Tetragonal Hf2TaVC4 from first principles

This crystal was derived from Hf2TaNbC4 (I4/mmm; itself made from NbC by substitution) by replacing Nb by V.

The geometry is from r2SCAN (our DFT code, 500 eV cutoff) under symmetry constraints. Single-point runs followed with the hybrid HSE06 (our DFT code) and RPA@r2SCAN (VASP). Values from PBEsol (our DFT code) follow a separate relaxation.

Computing times, on virtual CPUs of a shared AMD EPYC server
Method | k-points | One run
r2SCAN (our DFT code) | 11×11×11 | 54 s on 1 CPU
r2SCAN (GPAW) | 11×11×11 | not given
PBEsol (our DFT code) | 11×11×11 | 58 s on 1 CPU
rMS-RPBEl (VASP) | 11×11×11 | not given
HSE06 (our DFT code) | 9×9×9 | 1.8 min on 8 CPUs
RPA@r2SCAN (VASP) | n/a | not given
PBEsol+DMFT (w2dynamics) | 12×12×12 | not given
One run is the wall time to compute the 8-atom cell from scratch, at fixed geometry with those k-points, plus any analysis of its bands, orbitals and charges, which differs between methods. The RPA's time for a cell covers about twenty starts of its program, on the primitive cell and several k-meshes, which count as one run. DMFT's k-points and times are for primitive cells, which can have fewer atoms, and one run covers its bands and all the iterations of its loop.

The formation energy's elemental references include diamond-cubic C. The RPA's numerical error is about 5 meV per atom in a crystal with a clear gap and 15 in one without, or at times three times that, so it doesn't resolve smaller differences. HSE06 tends to make a metal's bands too wide and its moments too large, so a GGA is often nearer to measurement. The density of states is a broadened average over interpolated bands, and can be 20% or more from the value at the Fermi level itself.

data_Hf2TaVC4
_symmetry_space_group_name_H-M 'I4/mmm'
_symmetry_Int_Tables_number 139
_cell_length_a 4.495
_cell_length_b 4.495
_cell_length_c 8.953
_cell_angle_alpha 90
_cell_angle_beta 90
_cell_angle_gamma 90
loop_
_atom_site_label
_atom_site_fract_x
_atom_site_fract_y
_atom_site_fract_z
C1 0 0.5 0
C2 0 0 0.2493
V1 0 0 0.5
Hf1 0 0.5 0.25
Ta1 0 0 0

At 0 K, PBEsol finds an imaginary vibration in a supercell of 512 atoms, which may only come from too few k-points.

Property | Method and value
Formation energy (eV/atom) | r2SCAN gives −0.819, PBEsol gives −0.721, RPA@r2SCAN gives −0.764
Volume per atom (Å³) | r2SCAN gives 11.31, PBEsol gives 11.08
Bulk modulus (GPa) | PBEsol gives 280
Density of states at E_F (states/eV per atom) | r2SCAN gives 0.39, HSE06 gives 0.31, PBEsol gives 0.40
Shear modulus (GPa) | PBEsol gives 202
Debye temperature from elasticity (K) | PBEsol gives 608
Highest phonon at Γ (cm⁻¹) | PBEsol gives 727

It has no band gap in r2SCAN. It has none in HSE06 either. Dynamical mean-field theory (PBEsol+DMFT in w2dynamics; U = 4.9 eV and J = 0.64 eV on V d) describes the paramagnet at 600 K. Such results depend on U and J. The paramagnet is a Fermi liquid. It has a mass enhancement of 1.2 and no large unscreened d moment.